Relaxed structures: BN

In a sheet of BN, a fraction x of the B atoms was replaced by Al. Every composition used one cell of 8 atoms with 4 of these sites, and the atoms and the in-plane lattice relaxed.

A sheet of AlB3N4, unstable to distortion according to a learned potential, relaxed in PBE (VASP):
8
Lattice="5.3608 0 0 -2.6804 4.6426 0 0 0 13" pbc="T T F"
Al 0 0 6.5
B 2.68 0.035 6.5
N 1.481 0.855 6.5
N 3.879 0.855 6.5
B 1.37 2.304 6.5
B 3.99 2.304 6.5
N 2.68 2.932 6.5
N 0 3.095 6.5

A sheet of AlBN2, relaxed in PBE (VASP):
8
Lattice="5.5476 0 0 -2.7738 4.9947 0 0 0 13" pbc="T T F"
N 1.387 1.038 6.5
N 4.161 1.038 6.5
B 1.387 2.468 6.5
B 4.161 2.468 6.5
N 0 3.171 6.5
N 2.774 3.171 6.5
Al 0 4.978 6.5
Al 2.774 4.978 6.5

A sheet of Al3BN4, unstable to distortion according to a learned potential, relaxed in PBE (VASP):
8
Lattice="5.9565 0 0 -2.9782 5.1585 0 0 0 13" pbc="T T F"
B 0 0 6.5
Al 2.978 0.008 6.5
N 1.318 0.761 6.5
N 4.639 0.761 6.5
Al 1.496 2.575 6.5
Al 4.461 2.575 6.5
N 0 3.439 6.5
N 2.978 3.637 6.5
